Relaxed structures: MgYZn

Films of MgYZn with (10-10) faces were cut to different thicknesses. Each has the bulk's composition, and bare surfaces. The in-plane lattice was held at the bulk's, and all atoms relaxed.

The (10-10) surface of MgYZn (P-62m), 6.4 Å film, relaxed in r2SCAN (VASP):
9
Lattice="4.155 0 0 0 7.5161 0 0 0 18.303" pbc="T T F"
Y 0 2.129 6.672
Zn 2.077 0.003 7.123
Mg 2.077 4.73 7.488
Mg 2.077 1.993 9.152
Zn 0 3.786 9.152
Y 0 6.803 9.152
Mg 2.077 4.73 10.815
Zn 2.077 0.003 11.18
Y 0 2.129 11.631

The (10-10) surface of MgYZn (P-62m), 6.4 Å film, relaxed in PBEsol (GPAW):
9
Lattice="4.1264 0 0 0 7.4296 0 0 0 18.303" pbc="T T F"
Y 0 2.095 6.695
Zn 2.063 0.006 7.132
Mg 2.063 4.681 7.472
Mg 2.063 1.961 9.152
Zn 0 3.742 9.152
Y 0 6.738 9.152
Mg 2.063 4.681 10.831
Zn 2.063 0.006 11.171
Y 0 2.095 11.608

The (10-10) surface of MgYZn (P-62m), 12.9 Å film, relaxed in r2SCAN (VASP):
18
Lattice="4.155 0 0 0 7.5161 0 0 0 24.7422" pbc="T T F"
Y 0 2.11 6.618
Zn 2.077 7.506 7.108
Mg 2.077 4.714 7.484
Zn 0 3.777 9.108
Mg 2.077 1.955 9.164
Y 0 6.828 9.156
Mg 2.077 4.699 10.718
Zn 2.077 0.001 11.297
Y 0 2.232 11.775
Y 0 5.99 12.968
Zn 2.077 3.759 13.445
Mg 2.077 0.941 14.024
Zn 0 0.019 15.634
Y 0 3.07 15.586
Mg 2.077 5.713 15.578
Mg 2.077 0.956 17.259
Zn 2.077 3.748 17.635
Y 0 5.868 18.124

The (10-10) surface of MgYZn (P-62m), 12.9 Å film, relaxed in PBEsol (GPAW):
18
Lattice="4.1264 0 0 0 7.4296 0 0 0 24.7422" pbc="T T F"
Y 0 2.071 6.689
Zn 2.063 7.418 7.165
Mg 2.063 4.663 7.505
Zn 0 3.734 9.145
Mg 2.063 1.922 9.208
Y 0 6.754 9.191
Mg 2.063 4.653 10.746
Zn 2.063 0.007 11.31
Y 0 2.211 11.785
Y 0 5.926 12.958
Zn 2.063 3.722 13.432
Mg 2.063 0.938 13.996
Mg 2.063 5.637 15.534
Zn 0 0.019 15.597
Y 0 3.04 15.551
Mg 2.063 0.948 17.237
Zn 2.063 3.703 17.577
Y 0 5.786 18.053

The (10-10) surface of MgYZn (P-62m), 19.3 Å film, relaxed in r2SCAN (VASP):
27
Lattice="4.155 0 0 0 7.5161 0 0 0 31.1814" pbc="T T F"
Y 0 2.11 6.566
Zn 2.077 7.504 7.074
Mg 2.077 4.702 7.445
Mg 2.077 1.948 9.129
Zn 0 3.765 9.073
Y 0 6.824 9.119
Mg 2.077 4.687 10.689
Zn 2.077 7.511 11.266
Y 0 2.219 11.755
Y 0 5.982 12.931
Zn 2.077 3.765 13.424
Mg 2.077 0.941 14.006
Zn 0 0.023 15.591
Y 0 3.106 15.591
Mg 2.077 5.697 15.591
Mg 2.077 0.941 17.175
Zn 2.077 3.765 17.757
Y 0 5.982 18.25
Y 0 2.219 19.426
Zn 2.077 7.511 19.915
Mg 2.077 4.687 20.493
Mg 2.077 1.948 22.053
Zn 0 3.765 22.109
Y 0 6.824 22.062
Mg 2.077 4.702 23.736
Zn 2.077 7.504 24.108
Y 0 2.11 24.615

The (10-10) surface of MgYZn (P-62m), 19.3 Å film, relaxed in PBEsol (GPAW):
27
Lattice="4.1264 0 0 0 7.4296 0 0 0 31.1814" pbc="T T F"
Y 0 2.068 6.674
Zn 2.063 7.413 7.155
Mg 2.063 4.651 7.503
Zn 0 3.719 9.143
Mg 2.063 1.911 9.207
Y 0 6.748 9.186
Mg 2.063 4.643 10.752
Zn 2.063 0.001 11.316
Y 0 2.2 11.8
Y 0 5.916 12.962
Zn 2.063 3.726 13.455
Mg 2.063 0.937 14.01
Zn 0 0.027 15.591
Y 0 3.073 15.591
Mg 2.063 5.621 15.591
Mg 2.063 0.937 17.171
Zn 2.063 3.726 17.727
Y 0 5.916 18.22
Y 0 2.2 19.381
Zn 2.063 0.001 19.865
Mg 2.063 4.643 20.43
Mg 2.063 1.911 21.974
Zn 0 3.719 22.038
Y 0 6.748 21.995
Mg 2.063 4.651 23.679
Zn 2.063 7.413 24.026
Y 0 2.068 24.508
